Relaxed structures: Pb3S2Br2

In Pb3S2Br2, a fraction x of the Br atoms was replaced by Cl. Every composition used one cell of 7 atoms with 2 of these sites, and the atoms and the lattice relaxed.

Pb3S2Br2 (C2/m), relaxed in rSCAN (VASP):
{"group": "C2/m", "cell": {"a": 13.942, "b": 4.213, "c": 7.987, "beta": 100.94}, "sites": [["Br", "4i", 0.1262, 0, 0.3534], ["Pb", "2a", 0, 0, 0], ["Pb", "4i", 0.2351, 0, 0.7726], ["S", "4i", 0.1339, 0.5, 0.9197]]}

Pb3S2Br2 (C2/m), relaxed in mBEEF (VASP):
{"group": "C2/m", "cell": {"a": 14.043, "b": 4.247, "c": 8.028, "beta": 100.03}, "sites": [["Br", "4i", 0.1233, 0, 0.353], ["Pb", "2a", 0, 0, 0], ["Pb", "4i", 0.2379, 0, 0.7759], ["S", "4i", 0.1351, 0.5, 0.9208]]}

Pb3S2Br2 (C2/m), relaxed in LDA (CP2K):
{"group": "C2/m", "cell": {"a": 13.573, "b": 4.108, "c": 7.486, "beta": 97.84}, "sites": [["Br", "4i", 0.1126, 0, 0.37], ["Pb", "2a", 0, 0, 0], ["Pb", "4i", 0.2447, 0, 0.7669], ["S", "4i", 0.1347, 0.5, 0.9114]]}

Pb3S2BrCl (Cm), relaxed in rSCAN (VASP):
{"group": "Cm", "cell": {"a": 13.937, "b": 4.202, "c": 7.919, "beta": 102.31}, "sites": [["Br", "2a", 0.1278, 0, 0.3496], ["Cl", "2a", 0.3629, 0.5, 0.6573], ["Pb", "2a", 0.2357, 0, 0.7699], ["Pb", "2a", 0.2692, 0.5, 0.2303], ["Pb", "2a", 0.4995, 0.5, 0.9916], ["S", "2a", 0.135, 0.5, 0.9178], ["S", "2a", 0.3699, 0, 0.0835]]}

Pb3S2BrCl (Cm), relaxed in mBEEF (VASP):
{"group": "Cm", "cell": {"a": 14.019, "b": 4.236, "c": 7.919, "beta": 101.01}, "sites": [["Br", "2a", 0.1235, 0, 0.3517], ["Cl", "2a", 0.3681, 0.5, 0.6565], ["Pb", "2a", 0.0001, 0, 0.9931], ["Pb", "2a", 0.2389, 0, 0.7717], ["Pb", "2a", 0.2656, 0.5, 0.227], ["S", "2a", 0.136, 0.5, 0.9174], ["S", "2a", 0.3679, 0, 0.0827]]}

Pb3S2BrCl (Cm), relaxed in LDA (CP2K):
{"group": "Cm", "cell": {"a": 13.543, "b": 4.099, "c": 7.356, "beta": 98.15}, "sites": [["Br", "2a", 0.1101, 0, 0.3677], ["Cl", "2a", 0.3797, 0.5, 0.6383], ["Pb", "2a", 0.2471, 0, 0.7634], ["Pb", "2a", 0.2579, 0.5, 0.2383], ["Pb", "2a", 0.5, 0.5, 0.9906], ["S", "2a", 0.1372, 0.5, 0.9095], ["S", "2a", 0.3681, 0, 0.0923]]}

Pb3S2Cl2 (C2/m), relaxed in PBEsol (our DFT code):
{"group": "C2/m", "cell": {"a": 13.841, "b": 4.161, "c": 7.757, "beta": 104.03}, "sites": [["Cl", "4i", 0.1395, 0, 0.3426], ["Pb", "2a", 0, 0, 0], ["Pb", "4i", 0.2308, 0, 0.7659], ["S", "4i", 0.1299, 0.5, 0.9115]]}

Pb3S2Cl2 (C2/m), relaxed in mBEEF (VASP):
{"group": "C2/m", "cell": {"a": 14.012, "b": 4.224, "c": 7.851, "beta": 102.81}, "sites": [["Cl", "4i", 0.1347, 0, 0.3413], ["Pb", "2a", 0, 0, 0], ["Pb", "4i", 0.234, 0, 0.7694], ["S", "4i", 0.1322, 0.5, 0.9135]]}

Pb3S2Cl2 (C2/m), relaxed in LDA (CP2K):
{"group": "C2/m", "cell": {"a": 13.58, "b": 4.087, "c": 7.58, "beta": 103.45}, "sites": [["Cl", "4i", 0.1353, 0, 0.3464], ["Pb", "2a", 0, 0, 0], ["Pb", "4i", 0.2331, 0, 0.7648], ["S", "4i", 0.1299, 0.5, 0.9092]]}
